Relaxed structures: TiWCu4

The amount of Ta in TiWCu4 was varied, by putting it in place of one W atom in cells of 48 and 24 atoms. In each cell the atoms and the lattice relaxed.

Ta substituting for W in TiWCu4 (F-43m), 12.5% Ta, spin-polarized, relaxed in PBE (VASP):
{"group": "F-43m", "cell": {"a": 13.704}, "sites": [["Cu", "16e", 0.0626, 0.0626, 0.0626], ["Cu", "16e", 0.0627, 0.0627, 0.5627], ["Cu", "48h", 0.0623, 0.1875, 0.1875], ["Cu", "48h", 0.0627, 0.1875, 0.6875], ["Ta", "4c", 0.25, 0.25, 0.25], ["Ti", "16e", 0.1213, 0.1213, 0.3787], ["Ti", "16e", 0.1255, 0.1255, 0.8745], ["W", "4d", 0.25, 0.25, 0.75], ["W", "24f", 0, 0, 0.2487]]}

Ta substituting for W in TiWCu4 (F-43m), 25% Ta, spin-polarized, relaxed in PBE (VASP):
{"group": "P-43m", "cell": {"a": 6.864}, "sites": [["Cu", "4e", 0.1255, 0.1255, 0.1255], ["Cu", "12i", 0.1249, 0.375, 0.375], ["Ta", "1b", 0.5, 0.5, 0.5], ["Ti", "4e", 0.2435, 0.2435, 0.7565], ["W", "3d", 0, 0, 0.5]]}
